Relaxed structures: ZrSn4S10

Biaxial strain was applied to ZrSn4S10 in the (0001) plane. Positive strain is tensile. The atoms and the rest of the lattice relaxed, so that the only stress is the imposed one.

ZrSn4S10 (P-3m1), relaxed in vdW-DF (SIESTA):
{"group": "P-3m1", "cell": {"a": 3.79, "c": 30.829}, "sites": [["S", "2d", "1/3", "2/3", 0.1495], ["S", "2d", "1/3", "2/3", 0.3501], ["S", "2d", "1/3", "2/3", 0.5465], ["S", "2d", "1/3", "2/3", 0.748], ["S", "2d", "1/3", "2/3", 0.9486], ["Sn", "2c", 0, 0, 0.1005], ["Sn", "2c", 0, 0, 0.3011], ["Zr", "1b", 0, 0, 0.5]]}

ZrSn4S10 (P-3m1), -1.6% biaxial strain in the (0001) plane, relaxed in PBE+D3(BJ) (VASP):
{"group": "P-3m1", "cell": {"a": 3.602, "c": 29.246}, "sites": [["S", "2d", "1/3", "2/3", 0.1521], ["S", "2d", "1/3", "2/3", 0.3532], ["S", "2d", "1/3", "2/3", 0.5505], ["S", "2d", "1/3", "2/3", 0.7494], ["S", "2d", "1/3", "2/3", 0.9506], ["Sn", "2c", 0, 0, 0.1007], ["Sn", "2c", 0, 0, 0.3019], ["Zr", "1b", 0, 0, 0.5]]}

ZrSn4S10 (P-3m1), -1.6% biaxial strain in the (0001) plane, relaxed in vdW-DF (SIESTA):
{"group": "P-3m1", "cell": {"a": 3.729, "c": 31.219}, "sites": [["S", "2d", "1/3", "2/3", 0.1497], ["S", "2d", "1/3", "2/3", 0.3508], ["S", "2d", "1/3", "2/3", 0.5468], ["S", "2d", "1/3", "2/3", 0.7473], ["S", "2d", "1/3", "2/3", 0.9484], ["Sn", "2c", 0, 0, 0.1007], ["Sn", "2c", 0, 0, 0.3017], ["Zr", "1b", 0, 0, 0.5]]}

ZrSn4S10 (P-3m1), -0.8% biaxial strain in the (0001) plane, relaxed in PBE+D3(BJ) (VASP):
{"group": "P-3m1", "cell": {"a": 3.631, "c": 29.076}, "sites": [["S", "2d", "1/3", "2/3", 0.1518], ["S", "2d", "1/3", "2/3", 0.3527], ["S", "2d", "1/3", "2/3", 0.5503], ["S", "2d", "1/3", "2/3", 0.7498], ["S", "2d", "1/3", "2/3", 0.9507], ["Sn", "2c", 0, 0, 0.1005], ["Sn", "2c", 0, 0, 0.3015], ["Zr", "1b", 0, 0, 0.5]]}

ZrSn4S10 (P-3m1), -0.8% biaxial strain in the (0001) plane, relaxed in vdW-DF (SIESTA):
{"group": "P-3m1", "cell": {"a": 3.759, "c": 31.024}, "sites": [["S", "2d", "1/3", "2/3", 0.1495], ["S", "2d", "1/3", "2/3", 0.3502], ["S", "2d", "1/3", "2/3", 0.5467], ["S", "2d", "1/3", "2/3", 0.7479], ["S", "2d", "1/3", "2/3", 0.9486], ["Sn", "2c", 0, 0, 0.1005], ["Sn", "2c", 0, 0, 0.3011], ["Zr", "1b", 0, 0, 0.5]]}

ZrSn4S10 (P-3m1), +0.8% biaxial strain in the (0001) plane, relaxed in PBE+D3(BJ) (VASP):
{"group": "P-3m1", "cell": {"a": 3.69, "c": 28.721}, "sites": [["S", "2d", "1/3", "2/3", 0.1516], ["S", "2d", "1/3", "2/3", 0.3521], ["S", "2d", "1/3", "2/3", 0.55], ["S", "2d", "1/3", "2/3", 0.7502], ["S", "2d", "1/3", "2/3", 0.9508], ["Sn", "2c", 0, 0, 0.1004], ["Sn", "2c", 0, 0, 0.301], ["Zr", "1b", 0, 0, 0.5]]}

ZrSn4S10 (P-3m1), +0.8% biaxial strain in the (0001) plane, relaxed in vdW-DF (SIESTA):
{"group": "P-3m1", "cell": {"a": 3.82, "c": 30.624}, "sites": [["S", "2d", "1/3", "2/3", 0.1493], ["S", "2d", "1/3", "2/3", 0.3495], ["S", "2d", "1/3", "2/3", 0.5464], ["S", "2d", "1/3", "2/3", 0.7487], ["S", "2d", "1/3", "2/3", 0.9489], ["Sn", "2c", 0, 0, 0.1002], ["Sn", "2c", 0, 0, 0.3004], ["Zr", "1b", 0, 0, 0.5]]}

ZrSn4S10 (P-3m1), +1.6% biaxial strain in the (0001) plane, relaxed in PBE+D3(BJ) (VASP):
{"group": "P-3m1", "cell": {"a": 3.719, "c": 28.53}, "sites": [["S", "2d", "1/3", "2/3", 0.1515], ["S", "2d", "1/3", "2/3", 0.3518], ["S", "2d", "1/3", "2/3", 0.5498], ["S", "2d", "1/3", "2/3", 0.7505], ["S", "2d", "1/3", "2/3", 0.9508], ["Sn", "2c", 0, 0, 0.1003], ["Sn", "2c", 0, 0, 0.3006], ["Zr", "1b", 0, 0, 0.5]]}

ZrSn4S10 (P-3m1), +1.6% biaxial strain in the (0001) plane, relaxed in vdW-DF (SIESTA):
{"group": "P-3m1", "cell": {"a": 3.85, "c": 30.414}, "sites": [["S", "2d", "1/3", "2/3", 0.1493], ["S", "2d", "1/3", "2/3", 0.3493], ["S", "2d", "1/3", "2/3", 0.5462], ["S", "2d", "1/3", "2/3", 0.7489], ["S", "2d", "1/3", "2/3", 0.949], ["Sn", "2c", 0, 0, 0.1002], ["Sn", "2c", 0, 0, 0.3002], ["Zr", "1b", 0, 0, 0.5]]}

ZrSn4S10 (P-3m1), +1.6% biaxial strain in the (0001) plane, other dimensions held, relaxed in PBE+D3(BJ) (VASP):
{"group": "P-3m1", "cell": {"a": 3.719, "c": 28.904}, "sites": [["S", "2d", "1/3", "2/3", 0.151], ["S", "2d", "1/3", "2/3", 0.3515], ["S", "2d", "1/3", "2/3", 0.5493], ["S", "2d", "1/3", "2/3", 0.7496], ["S", "2d", "1/3", "2/3", 0.9502], ["Sn", "2c", 0, 0, 0.1004], ["Sn", "2c", 0, 0, 0.301], ["Zr", "1b", 0, 0, 0.5]]}

ZrSn4S10 (P-3m1), +1.6% biaxial strain in the (0001) plane, other dimensions held, relaxed in vdW-DF (SIESTA):
{"group": "P-3m1", "cell": {"a": 3.85, "c": 30.826}, "sites": [["S", "2d", "1/3", "2/3", 0.1487], ["S", "2d", "1/3", "2/3", 0.3492], ["S", "2d", "1/3", "2/3", 0.5456], ["S", "2d", "1/3", "2/3", 0.7479], ["S", "2d", "1/3", "2/3", 0.9484], ["Sn", "2c", 0, 0, 0.1001], ["Sn", "2c", 0, 0, 0.3006], ["Zr", "1b", 0, 0, 0.5]]}
